Relaxed structures: CaAg2In5

In CaAg2In5, one Ag atom in 6 was replaced by Li, Cu or Zn. All runs used one cell of 24 atoms, in which the atoms and the lattice relaxed.

CaAg2In5 (Immm), relaxed in r2SCAN:
{"group": "Immm", "cell": {"a": 4.349, "b": 8.266, "c": 10.875}, "sites": [["Ag", "4j", 0, 0.5, 0.264], ["Ca", "2a", 0, 0, 0], ["In", "2d", 0, 0.5, 0], ["In", "8l", 0, 0.1921, 0.3548]]}

CaAg2In5 (Immm), relaxed in PBEsol:
{"group": "Immm", "cell": {"a": 4.299, "b": 8.263, "c": 10.737}, "sites": [["Ag", "4j", 0, 0.5, 0.2644], ["Ca", "2a", 0, 0, 0], ["In", "2d", 0, 0.5, 0], ["In", "8l", 0, 0.1925, 0.3542]]}

CaAg2In5 (Immm), relaxed in HSE06:
{"group": "Immm", "cell": {"a": 4.361, "b": 8.327, "c": 10.927}, "sites": [["Ag", "4j", 0, 0.5, 0.2648], ["Ca", "2a", 0, 0, 0], ["In", "2d", 0, 0.5, 0], ["In", "8l", 0, 0.1916, 0.3547]]}

Li substituting for Ag in CaAg2In5 (Immm), 1 in 6, relaxed in r2SCAN:
{"group": "Imm2", "cell": {"a": 8.201, "b": 13.037, "c": 10.947}, "sites": [["Ag", "2a", 0, 0, 0.7574], ["Ag", "4d", 0, 0.3304, 0.2379], ["Ag", "4d", 0, 0.3351, 0.7632], ["Ca", "2b", 0, 0.5, 0.0011], ["Ca", "4d", 0, 0.1689, 0.9936], ["In", "2a", 0, 0, 0.4968], ["In", "4c", 0.1926, 0.5, 0.3533], ["In", "4c", 0.1991, 0.5, 0.6469], ["In", "4d", 0, 0.3357, 0.501], ["In", "8e", 0.1917, 0.1661, 0.3571], ["In", "8e", 0.1923, 0.168, 0.6445], ["Li", "2a", 0, 0, 0.2463]]}

Li substituting for Ag in CaAg2In5 (Immm), 1 in 6, relaxed in PBEsol:
{"group": "Imm2", "cell": {"a": 8.214, "b": 12.879, "c": 10.789}, "sites": [["Ag", "2a", 0, 0, 0.7579], ["Ag", "4d", 0, 0.3304, 0.2372], ["Ag", "4d", 0, 0.3353, 0.7641], ["Ca", "2b", 0, 0.5, 0.0015], ["Ca", "4d", 0, 0.1691, 0.9936], ["In", "2a", 0, 0, 0.4962], ["In", "4c", 0.1933, 0.5, 0.3526], ["In", "4c", 0.1999, 0.5, 0.6479], ["In", "4d", 0, 0.336, 0.5011], ["In", "8e", 0.1921, 0.1661, 0.3564], ["In", "8e", 0.1926, 0.1681, 0.6454], ["Li", "2a", 0, 0, 0.2446]]}

Li substituting for Ag in CaAg2In5 (Immm), 1 in 6, relaxed in HSE06:
{"group": "Imm2", "cell": {"a": 8.264, "b": 13.072, "c": 10.989}, "sites": [["Ag", "2b", 0, 0.5, 0.2411], ["Ag", "4d", 0, 0.1646, 0.2356], ["Ag", "4d", 0, 0.1697, 0.7632], ["Ca", "2a", 0, 0, 0.9988], ["Ca", "4d", 0, 0.3317, 0.0058], ["In", "2b", 0, 0.5, 0.5032], ["In", "4c", 0.1919, 0, 0.6472], ["In", "4c", 0.1989, 0, 0.3529], ["In", "4d", 0, 0.1644, 0.499], ["In", "8e", 0.1908, 0.3341, 0.6434], ["In", "8e", 0.1917, 0.3319, 0.3553], ["Li", "2b", 0, 0.5, 0.7547]]}

Cu substituting for Ag in CaAg2In5 (Immm), 1 in 6, relaxed in r2SCAN:
{"group": "Imm2", "cell": {"a": 8.206, "b": 13.021, "c": 10.812}, "sites": [["Ag", "2a", 0, 0, 0.7616], ["Ag", "4d", 0, 0.3345, 0.2371], ["Ag", "4d", 0, 0.3364, 0.7634], ["Ca", "2b", 0, 0.5, 0.9991], ["Ca", "4d", 0, 0.1659, 0.003], ["Cu", "2a", 0, 0, 0.2473], ["In", "2a", 0, 0, 0.4971], ["In", "4c", 0.1938, 0.5, 0.357], ["In", "4c", 0.2057, 0.5, 0.6482], ["In", "4d", 0, 0.335, 0.501], ["In", "8e", 0.1887, 0.1643, 0.3502], ["In", "8e", 0.192, 0.1669, 0.6437]]}

Cu substituting for Ag in CaAg2In5 (Immm), 1 in 6, relaxed in PBEsol:
{"group": "Imm2", "cell": {"a": 8.203, "b": 12.865, "c": 10.684}, "sites": [["Ag", "2a", 0, 0, 0.7616], ["Ag", "4d", 0, 0.3343, 0.2366], ["Ag", "4d", 0, 0.3366, 0.7643], ["Ca", "2b", 0, 0.5, 0.9997], ["Ca", "4d", 0, 0.1656, 0.0031], ["Cu", "2a", 0, 0, 0.2458], ["In", "2a", 0, 0, 0.4969], ["In", "4c", 0.194, 0.5, 0.3555], ["In", "4c", 0.2059, 0.5, 0.6481], ["In", "4d", 0, 0.3353, 0.5011], ["In", "8e", 0.1891, 0.1646, 0.3503], ["In", "8e", 0.1923, 0.1672, 0.6444]]}

Cu substituting for Ag in CaAg2In5 (Immm), 1 in 6, relaxed in HSE06:
{"group": "Imm2", "cell": {"a": 8.266, "b": 13.058, "c": 10.87}, "sites": [["Ag", "2a", 0, 0, 0.7625], ["Ag", "4d", 0, 0.3342, 0.2361], ["Ag", "4d", 0, 0.3359, 0.7645], ["Ca", "2b", 0, 0.5, 0.9993], ["Ca", "4d", 0, 0.1655, 0.003], ["Cu", "2a", 0, 0, 0.2447], ["In", "2a", 0, 0, 0.4969], ["In", "4c", 0.1931, 0.5, 0.3566], ["In", "4c", 0.2037, 0.5, 0.6483], ["In", "4d", 0, 0.335, 0.5009], ["In", "8e", 0.1884, 0.1645, 0.3506], ["In", "8e", 0.1915, 0.1669, 0.6438]]}

Zn substituting for Ag in CaAg2In5 (Immm), 1 in 6, relaxed in r2SCAN:
{"group": "Imm2", "cell": {"a": 8.209, "b": 13.055, "c": 10.923}, "sites": [["Ag", "2a", 0, 0, 0.7622], ["Ag", "4d", 0, 0.3324, 0.2369], ["Ag", "4d", 0, 0.338, 0.7625], ["Ca", "2b", 0, 0.5, 0.0008], ["Ca", "4d", 0, 0.168, 0.9984], ["In", "2a", 0, 0, 0.4977], ["In", "4c", 0.1927, 0.5, 0.3558], ["In", "4c", 0.1985, 0.5, 0.6446], ["In", "4d", 0, 0.3341, 0.5002], ["In", "8e", 0.1916, 0.1675, 0.645], ["In", "8e", 0.1924, 0.1667, 0.3561], ["Zn", "2a", 0, 0, 0.2374]]}

Zn substituting for Ag in CaAg2In5 (Immm), 1 in 6, relaxed in PBEsol:
{"group": "Imm2", "cell": {"a": 8.216, "b": 12.907, "c": 10.776}, "sites": [["Ag", "2b", 0, 0.5, 0.2377], ["Ag", "4d", 0, 0.1621, 0.2367], ["Ag", "4d", 0, 0.1681, 0.7636], ["Ca", "2a", 0, 0, 0.9989], ["Ca", "4d", 0, 0.3324, 0.0016], ["In", "2b", 0, 0.5, 0.5025], ["In", "4c", 0.1929, 0, 0.6455], ["In", "4c", 0.1985, 0, 0.3548], ["In", "4d", 0, 0.1657, 0.4998], ["In", "8e", 0.1919, 0.3323, 0.354], ["In", "8e", 0.1928, 0.3332, 0.6441], ["Zn", "2b", 0, 0.5, 0.7642]]}

Zn substituting for Ag in CaAg2In5 (Immm), 1 in 6, relaxed in HSE06:
{"group": "Imm2", "cell": {"a": 8.274, "b": 13.087, "c": 10.988}, "sites": [["Ag", "2a", 0, 0, 0.7637], ["Ag", "4d", 0, 0.3322, 0.2359], ["Ag", "4d", 0, 0.3381, 0.7635], ["Ca", "2b", 0, 0.5, 0.0014], ["Ca", "4d", 0, 0.168, 0.9978], ["In", "2a", 0, 0, 0.4983], ["In", "4c", 0.192, 0.5, 0.3557], ["In", "4c", 0.1973, 0.5, 0.644], ["In", "4d", 0, 0.334, 0.5001], ["In", "8e", 0.1911, 0.1677, 0.6452], ["In", "8e", 0.1921, 0.1667, 0.3565], ["Zn", "2a", 0, 0, 0.236]]}
